Magnetic moments of Rb2KNiO3 (P21/c)

The starting structure is that of Rb3FeO3 (P21/c), with Fe replaced by Ni, and the Rb on one of its sites replaced by K.

VASP relaxed the atoms and the lattice in PBE+U, with PBE PAW potentials (O, K_sv, Ni_pv, Rb_sv), a 520 eV cutoff, Gaussian smearing of 0.05 eV, U = 6.2 eV on Ni d and 3×3×2 k-points along the computed cell's own vectors. r2SCAN was run once at that geometry, with no U, from the same starting spins. The spins are collinear and spin–orbit coupling is left out, so no moment has an orbital part. An atom's moment is the part within a sphere round it, so the atoms' moments needn't add up to the cell's. In a test, such moments on V to Ni lay typically 0.2 to 0.4 μB from measured ordered moments. In a test, a search of spin orders like the one below ended with antiparallel spins for three in four known antiferromagnets, and with parallel ones for seven in eight ferromagnets.

Computing times, on virtual CPUs of a shared Intel Xeon server
Method | k-points | Work | Runs | Total CPU time
PBE+U (VASP) | 3×3×2 | 1 cell of 28 atoms, relaxed | 12 | 9.8 h
r2SCAN (VASP) | 3×3×2 | 1 cell of 28 atoms, fixed geometry | 1 | 80 min
A total includes any relaxation, mostly from another method's geometry, and further runs for band edges, spin states, other properties or references, whose cells and meshes can differ.

The PBE+U formation energy is against the pure elements, each relaxed by the same method but with no U on Ni. It includes the fitted corrections of Wang et al. (2021) that the Materials Project uses: −0.687 eV for each O and −2.541 eV for each Ni. In a test on known compounds, such values lay typically 0.05 eV per atom from measured enthalpies, and over 0.18 in one case of ten. It doesn't show whether the crystal is stable against other compounds.

The crystal is monoclinic (P21/c). Its 28-atom cell in fractional coordinates:
a, b, c = 7.504, 6.861, 10.82 Å; α, β, γ = 90°, 94.97°, 90°
O 0.2452 0.8278 0.5387
O 0.909 0.5441 0.5967
O 0.3151 0.4469 0.6716
O 0.6849 0.9469 0.8284
O 0.091 0.0441 0.9033
O 0.7548 0.3278 0.9613
O 0.2452 0.6722 0.0387
O 0.909 0.9559 0.0967
O 0.3151 0.0531 0.1716
O 0.6849 0.5531 0.3284
O 0.091 0.4559 0.4033
O 0.7548 0.1722 0.4613
K 0.6453 0.3064 0.6949
K 0.3547 0.8064 0.8051
K 0.6453 0.1936 0.1949
K 0.3547 0.6936 0.3051
Ni 0.1588 0.5802 0.5625
Ni 0.8412 0.0802 0.9375
Ni 0.1588 0.9198 0.0625
Ni 0.8412 0.4198 0.4375
Rb 0.6332 0.8067 0.5732
Rb 0.0523 0.1295 0.6513
Rb 0.9477 0.6295 0.8487
Rb 0.3668 0.3067 0.9268
Rb 0.6332 0.6933 0.0732
Rb 0.0523 0.3705 0.1513
Rb 0.9477 0.8705 0.3487
Rb 0.3668 0.1933 0.4268

Spin moments in μB, in the same order of atoms:
PBE+U: 0.24 0.00 0.25 0.25 0.00 0.24 −0.24 0.00 −0.25 −0.25 0.00 −0.24 0.00 0.00 0.00 0.00 1.99 1.99 −1.99 −1.99 0.00 0.00 0.00 0.00 0.00 0.00 0.00 0.00
r2SCAN: 0.28 0.00 0.29 0.29 0.00 0.28 −0.28 0.00 −0.29 −0.29 0.00 −0.28 0.00 0.00 0.00 0.00 1.83 1.83 −1.83 −1.83 0.00 0.00 0.00 0.00 0.00 0.00 0.00 0.00

Net spin moment of the 28-atom cell: PBE+U gives 0.00 μB, r2SCAN gives 0.00 μB
Formation energy: PBE+U gives −1.329 eV/atom
Volume: PBE+U gives 19.82 Å³ per atom

In PBE+U the state given has antiparallel spins that cancel, and a gap at the computed k-points. Its spins started with sizes of 3 μB on Ni. The crystal was first relaxed from a start with parallel spins, and two other patterns of signs were then tried at that geometry. The lower lay 3 meV per atom of Ni below the first state, so it was relaxed in its turn and is the one given. The first had parallel spins, with a net moment of 12.00 μB for this cell. So small a difference leaves the true order open. The relaxation kept the symmetry of the atoms and their starting spins. Any distortions of under 0.02 Å were then averaged out.